Relaxed structures: Mg4As2O9

Hydrostatic pressure was applied to Mg4As2O9. The atoms and the lattice relaxed at each pressure.

Mg4As2O9 (P-3), relaxed in PBE:
{"group": "P-3", "cell": {"a": 5.079, "c": 13.643}, "sites": [["As", "2c", 0, 0, 0.1454], ["As", "2d", "1/3", "2/3", 0.325], ["Mg", "2c", 0, 0, 0.3543], ["Mg", "2d", "1/3", "2/3", 0.0265], ["Mg", "2d", "1/3", "2/3", 0.5272], ["Mg", "2d", "1/3", "2/3", 0.8102], ["O", "6g", 0.0325, 0.3211, 0.2478], ["O", "6g", 0.0398, 0.333, 0.9119], ["O", "6g", 0.0417, 0.6571, 0.4068]]}

Mg4As2O9 (P-3), at 2 GPa, relaxed in PBE:
{"group": "P-3", "cell": {"a": 5.058, "c": 13.572}, "sites": [["As", "2c", 0, 0, 0.1453], ["As", "2d", "1/3", "2/3", 0.3247], ["Mg", "2c", 0, 0, 0.3547], ["Mg", "2d", "1/3", "2/3", 0.026], ["Mg", "2d", "1/3", "2/3", 0.5269], ["Mg", "2d", "1/3", "2/3", 0.8102], ["O", "6g", 0.0325, 0.3211, 0.2476], ["O", "6g", 0.0397, 0.3336, 0.9122], ["O", "6g", 0.0411, 0.6567, 0.4069]]}

Mg4As2O9 (P-3), at 4 GPa, relaxed in PBE:
{"group": "P-3", "cell": {"a": 5.038, "c": 13.505}, "sites": [["As", "2c", 0, 0, 0.1452], ["As", "2d", "1/3", "2/3", 0.3244], ["Mg", "2c", 0, 0, 0.355], ["Mg", "2d", "1/3", "2/3", 0.0256], ["Mg", "2d", "1/3", "2/3", 0.5267], ["Mg", "2d", "1/3", "2/3", 0.8102], ["O", "6g", 0.0326, 0.3211, 0.2474], ["O", "6g", 0.0396, 0.3342, 0.9124], ["O", "6g", 0.0406, 0.6564, 0.4069]]}

Mg4As2O9 (P-3), at 6 GPa, relaxed in PBE:
{"group": "P-3", "cell": {"a": 5.02, "c": 13.442}, "sites": [["As", "2c", 0, 0, 0.1451], ["As", "2d", "1/3", "2/3", 0.3242], ["Mg", "2c", 0, 0, 0.3553], ["Mg", "2d", "1/3", "2/3", 0.0252], ["Mg", "2d", "1/3", "2/3", 0.5264], ["Mg", "2d", "1/3", "2/3", 0.8102], ["O", "6g", 0.0326, 0.321, 0.2472], ["O", "6g", 0.0394, 0.3347, 0.9126], ["O", "6g", 0.04, 0.6561, 0.407]]}

Mg4As2O9 (P-3), at 8 GPa, relaxed in PBE:
{"group": "P-3", "cell": {"a": 5.002, "c": 13.383}, "sites": [["As", "2c", 0, 0, 0.1451], ["As", "2d", "1/3", "2/3", 0.3239], ["Mg", "2c", 0, 0, 0.3556], ["Mg", "2d", "1/3", "2/3", 0.0249], ["Mg", "2d", "1/3", "2/3", 0.5262], ["Mg", "2d", "1/3", "2/3", 0.8102], ["O", "6g", 0.0326, 0.321, 0.2471], ["O", "6g", 0.0393, 0.3352, 0.9128], ["O", "6g", 0.0395, 0.6557, 0.4071]]}
